Relaxed structures: BaZrNb2O8

Films of BaZrNb2O8 with (10-10) faces were cut to different thicknesses. Each has the bulk's composition, and bare surfaces. Indices refer to the conventional cell of the ordered crystal (P-3m1). The in-plane lattice was held at the bulk's, and all atoms relaxed.

BaZrNb2O8 (P-3m1), relaxed in HSE06:
{"group": "P-3m1", "cell": {"a": 5.897, "c": 7.261}, "sites": [["Ba", "1a", 0, 0, 0], ["Nb", "2d", "1/3", "2/3", 0.2468], ["O", "2d", "1/3", "2/3", 0.0046], ["O", "6i", 0.1586, 0.3172, 0.3205], ["Zr", "1b", 0, 0, 0.5]]}

The (10-10) surface of BaZrNb2O8 (P-3m1), 5.1 Å film, relaxed in HSE06:
12
Lattice="5.8975 0 0 0 7.2599 0 0 0 16.3978" pbc="T T F"
O 0 2.675 4.716
Nb 0 3.282 6.292
O 2.949 5.112 6.882
O 1.414 2.516 7.155
O 4.484 2.516 7.155
Ba 2.949 0 8.199
Zr 2.949 3.63 8.199
O 1.414 4.744 9.242
O 4.484 4.744 9.242
O 2.949 2.148 9.516
Nb 0 3.978 10.106
O 0 4.585 11.682

The (10-10) surface of BaZrNb2O8 (P-3m1), 5.1 Å film, relaxed in PBEsol:
12
Lattice="5.8852 0 0 0 7.1687 0 0 0 16.3978" pbc="T T F"
O 0 2.77 4.776
Nb 0 3.305 6.392
O 2.943 5.05 6.849
O 1.407 2.443 7.209
O 4.478 2.443 7.209
Ba 2.943 0 8.199
Zr 2.943 3.584 8.199
O 1.407 4.725 9.188
O 4.478 4.725 9.188
O 2.943 2.119 9.549
Nb 0 3.863 10.006
O 0 4.399 11.622

The (10-10) surface of BaZrNb2O8 (P-3m1), 5.1 Å film, relaxed in r2SCAN:
12
Lattice="5.902 0 0 0 7.2451 0 0 0 16.3978" pbc="T T F"
O 0 2.767 4.742
Nb 0 3.321 6.349
O 2.951 5.09 6.849
O 1.41 2.487 7.189
O 4.492 2.487 7.189
Ba 2.951 0 8.199
Zr 2.951 3.623 8.199
O 1.41 4.758 9.209
O 4.492 4.758 9.209
O 2.951 2.155 9.549
Nb 0 3.924 10.049
O 0 4.479 11.656
